Relaxed structures: SrHfRu2Si2

In SrHfRu2Si2, every Hf atom was replaced by Ti, Zr, Nb or Ta. Each began in the structure of SrHfRu2Si2, and the atoms and the lattice relaxed within its symmetry.

SrNbRu2Si2 (P4mm), held on the lattice of SrHfRu2Si2, relaxed in PBE (VASP):
{"group": "P4mm", "cell": {"a": 4.15, "c": 7.174}, "sites": [["Nb", "1a", 0, 0, 0.7476], ["Ru", "2c", 0, 0.5, 0.9725], ["Si", "1a", 0, 0, 0.1698], ["Si", "1b", 0.5, 0.5, 0.7923], ["Sr", "1b", 0.5, 0.5, 0.3451]]}
